Relaxed structures: Hf3TiC2N2

The amount of Zr in Hf3TiC2N2 was varied, by putting it in place of one Hf atom (site 1 of 3) in cells of 32 and 16 atoms. In each cell the atoms and the lattice relaxed.

Zr substituting for Hf (site 1 of 3) in Hf3TiC2N2 (R3m), 8.33% Zr, relaxed in PBEsol (VASP):
{"group": "R3m", "cell": {"a": 6.362, "c": 30.964}, "sites": [["C", "3a", 0, 0, 0.376], ["C", "3a", 0, 0, 0.872], ["C", "9b", 0.0005, 0.5003, 0.8721], ["C", "9b", 0.1674, 0.3349, 0.709], ["Hf", "3a", 0, 0, 0.0004], ["Hf", "3a", 0, 0, 0.2471], ["Hf", "9b", 0.1667, 0.3333, 0.0858], ["Hf", "9b", 0.1667, 0.3333, 0.5804], ["Hf", "9b", 0.1667, 0.3335, 0.3338], ["N", "3a", 0, 0, 0.1272], ["N", "3a", 0, 0, 0.6242], ["N", "9b", 0.0044, 0.5022, 0.1277], ["N", "9b", 0.1668, 0.3336, 0.9574], ["Ti", "3a", 0, 0, 0.5003], ["Ti", "9b", 0.1668, 0.3335, 0.8339], ["Zr", "3a", 0, 0, 0.7526]]}

Zr substituting for Hf (site 1 of 3) in Hf3TiC2N2 (R3m), 8.33% Zr, relaxed in r2SCAN (VASP):
{"group": "R3m", "cell": {"a": 6.399, "c": 31.173}, "sites": [["C", "3a", 0, 0, 0.1277], ["C", "3a", 0, 0, 0.6241], ["C", "9b", 0.0018, 0.5009, 0.6245], ["C", "9b", 0.167, 0.3339, 0.4609], ["Hf", "3a", 0, 0, 0.753], ["Hf", "3a", 0, 0, 0.9994], ["Hf", "9b", 0, 0.5, 0.7531], ["Hf", "9b", 0.0002, 0.5001, 0.9993], ["Hf", "9b", 0.1667, 0.3334, 0.5811], ["N", "3a", 0, 0, 0.3757], ["N", "3a", 0, 0, 0.8732], ["N", "9b", 0.0004, 0.5002, 0.3759], ["N", "9b", 0.1693, 0.3385, 0.206], ["Ti", "3a", 0, 0, 0.4995], ["Ti", "9b", 0.0002, 0.5001, 0.4991], ["Zr", "3a", 0, 0, 0.2477]]}

Zr substituting for Hf (site 1 of 3) in Hf3TiC2N2 (R3m), 16.7% Zr, relaxed in PBEsol (VASP):
16
Lattice="-1.5916 2.7567 0 -3.1831 0 0 1.5916 -0.9189 20.6666" pbc="T T T"
Ti 0 0 0.008
C -3.183 1.838 1.188
Hf -1.592 0.919 2.476
N 0 0 3.827
Hf -3.183 1.838 5.168
C -1.592 0.919 6.454
Zr 0 0 7.828
N -3.183 1.838 9.16
Ti -1.592 0.919 10.36
C 0 0 11.553
Hf -3.183 1.838 12.84
N -1.592 0.919 14.19
Hf 0 0 15.524
C -3.183 1.838 16.826
Hf -1.592 0.919 18.157
N 0 0 19.439

Zr substituting for Hf (site 1 of 3) in Hf3TiC2N2 (R3m), 16.7% Zr, relaxed in r2SCAN (VASP):
16
Lattice="-1.601 2.7729 0 -3.2019 0 0 1.601 -0.9243 20.8162" pbc="T T T"
Ti 0 0 0.015
C -3.202 1.849 1.205
Hf -1.601 0.924 2.49
N 0 0 3.855
Hf -3.202 1.849 5.21
C -1.601 0.924 6.491
Zr 0 0 7.877
N -3.202 1.849 9.222
Ti -1.601 0.924 10.443
C 0 0 11.651
Hf -3.202 1.849 12.933
N -1.601 0.924 14.298
Hf 0 0 15.641
C -3.202 1.849 16.945
Hf -1.601 0.924 18.28
N 0 0 19.564
